Crystal record: MoNiGeSi (P21/m)

This crystal was built from CoNiGeSi (P21/m; itself made from NiSi by substitution) by replacing Co by Mo.

The geometry is from PBE (VASP, 500 eV cutoff) under symmetry constraints. Values from the machine-learned potential PET-OMat-S follow a separate relaxation.

Computing times, on virtual CPUs of a shared server
Method | k-points | One run
PBE (VASP) | 7×11×6 | 2.2 min on 4 CPUs
PET-OMat-S | n/a | under 1 s on 1 CPU
One run is the wall time to compute the 8-atom cell from scratch, at fixed geometry with those k-points, plus any analysis of its bands, orbitals and charges, which differs between methods.

The density of states is a broadened average over interpolated bands, and can be 20% or more from the value at the Fermi level itself. The properties listed below are for a state with no moment on Ni.

The crystal is monoclinic (P21/m). Its primitive cell in POSCAR format:
MoNiGeSi
1.0
6.0564 0 0.0122
0 3.3595 0
0.0119 0 5.7191
Si Mo Ni Ge
2 2 2 2
Direct
0.7396 0.75 0.5939
0.2604 0.25 0.4061
0.001 0.25 0.746
0.999 0.75 0.254
0.5027 0.25 0.7077
0.4973 0.75 0.2923
0.2958 0.75 0.9207
0.7042 0.25 0.0793

Property | Method and value
Formation energy (eV/atom) | PBE gives −0.242, PET-OMat-S gives −0.230
Volume per atom (Å³) | PBE gives 14.55, PET-OMat-S gives 14.47
Bulk modulus (GPa) | PET-OMat-S gives 155
Density of states at E_F (states/eV per atom) | PBE gives 0.45

It has no band gap in PBE, and the states at the Fermi level are mainly Mo d and Ni d.

At 0 K, PET-OMat-S finds no imaginary vibration in a supercell of 16 atoms.